Relaxed structures: MgSe

The outermost plane of Se on both faces of a (11-20) film of MgSe was replaced by S or Te. The film has 16 atoms in its cell. They relaxed, at the in-plane lattice that an earlier step gave it.

A (11-20) film of MgSe, about 8 Å thick, relaxed in r2SCAN:
16
Lattice="6.8134 0 0 0 7.3132 0 0 0 19.3335" pbc="T T F"
Se 4.265 1.326 6.353
Se 0.859 5.987 6.353
Mg 6.633 0.856 6.956
Mg 3.227 6.457 6.956
Mg 3.517 2.457 8.49
Mg 0.111 4.856 8.49
Se 0.914 2.399 8.662
Se 4.321 4.915 8.662
Se 4.321 1.258 10.671
Se 0.914 6.055 10.671
Mg 0.111 1.199 10.844
Mg 3.517 6.114 10.844
Mg 3.227 2.8 12.377
Mg 6.633 4.513 12.377
Se 0.859 2.33 12.981
Se 4.265 4.983 12.981

A (11-20) film of MgSe, about 8 Å thick, with S for the outermost Se, relaxed in r2SCAN:
16
Lattice="6.8134 0 0 0 7.3132 0 0 0 19.6284" pbc="T T F"
S 4.295 1.212 6.703
S 0.888 6.101 6.703
Mg 6.577 0.814 7.185
Mg 3.17 6.499 7.185
Mg 3.537 2.423 8.637
Mg 0.13 4.89 8.637
Se 0.921 2.424 8.785
Se 4.328 4.889 8.785
Se 4.328 1.233 10.843
Se 0.921 6.08 10.843
Mg 0.13 1.233 10.992
Mg 3.537 6.08 10.992
Mg 3.17 2.843 12.443
Mg 6.577 4.471 12.443
S 0.888 2.445 12.925
S 4.295 4.868 12.925

A (11-20) film of MgSe, about 8 Å thick, with Te for the outermost Se, relaxed in r2SCAN:
16
Lattice="6.8134 0 0 0 7.3132 0 0 0 19.6284" pbc="T T F"
Te 4.218 1.521 6.18
Te 0.812 5.793 6.18
Mg 6.746 0.933 6.955
Mg 3.339 6.38 6.955
Mg 3.473 2.528 8.637
Mg 0.067 4.785 8.637
Se 0.893 2.343 8.845
Se 4.299 4.97 8.845
Se 4.299 1.313 10.783
Se 0.893 6 10.783
Mg 0.067 1.129 10.991
Mg 3.473 6.185 10.991
Mg 3.339 2.723 12.673
Mg 6.746 4.59 12.673
Te 0.812 2.136 13.448
Te 4.218 5.177 13.448
